Relaxed structures: SrOsRuO6

In SrOsRuO6, every Sr atom was replaced by Ca or Ba. Each began in the structure of SrOsRuO6, and the atoms and the lattice relaxed within its symmetry.

SrOsRuO6 (P312), relaxed in PBEsol:
{"group": "P312", "cell": {"a": 5.269, "c": 5.092}, "sites": [["O", "6l", 0.0063, 0.3847, 0.2995], ["Os", "1d", "1/3", "2/3", 0.5], ["Ru", "1f", "2/3", "1/3", 0.5], ["Sr", "1a", 0, 0, 0]]}

SrOsRuO6 (P312), relaxed in HSE06:
{"group": "P312", "cell": {"a": 5.253, "c": 5.172}, "sites": [["O", "6l", 0.0124, 0.3879, 0.3037], ["Os", "1d", "1/3", "2/3", 0.5], ["Ru", "1f", "2/3", "1/3", 0.5], ["Sr", "1a", 0, 0, 0]]}

CaOsRuO6 (P312), spin-polarized, relaxed in PBEsol (doubtful):
{"group": "P312", "cell": {"a": 5.213, "c": 4.805}, "sites": [["Ca", "1a", 0, 0, 0], ["O", "6l", 0.0054, 0.3762, 0.2863], ["Os", "1d", "1/3", "2/3", 0.5], ["Ru", "1f", "2/3", "1/3", 0.5]]}

BaOsRuO6 (P312), spin-polarized, relaxed in PBEsol (doubtful):
{"group": "P312", "cell": {"a": 5.299, "c": 5.46}, "sites": [["Ba", "1a", 0, 0, 0], ["O", "6l", 0.0058, 0.3894, 0.3117], ["Os", "1d", "1/3", "2/3", 0.5], ["Ru", "1f", "2/3", "1/3", 0.5]]}

CaOsRuO6 (P312), held on the lattice of SrOsRuO6, spin-polarized, relaxed in r2SCAN (doubtful):
{"group": "P312", "cell": {"a": 5.283, "c": 5.125}, "sites": [["Ca", "1a", 0, 0, 0], ["O", "6l", 0.0027, 0.3739, 0.2974], ["Os", "1d", "1/3", "2/3", 0.5], ["Ru", "1f", "2/3", "1/3", 0.5]]}

CaOsRuO6 (P312), held on the lattice of SrOsRuO6, spin-polarized, relaxed in PBEsol (doubtful):
{"group": "P312", "cell": {"a": 5.267, "c": 5.095}, "sites": [["Ca", "1a", 0, 0, 0], ["O", "6l", 0.0058, 0.3775, 0.2981], ["Os", "1d", "1/3", "2/3", 0.5], ["Ru", "1f", "2/3", "1/3", 0.5]]}
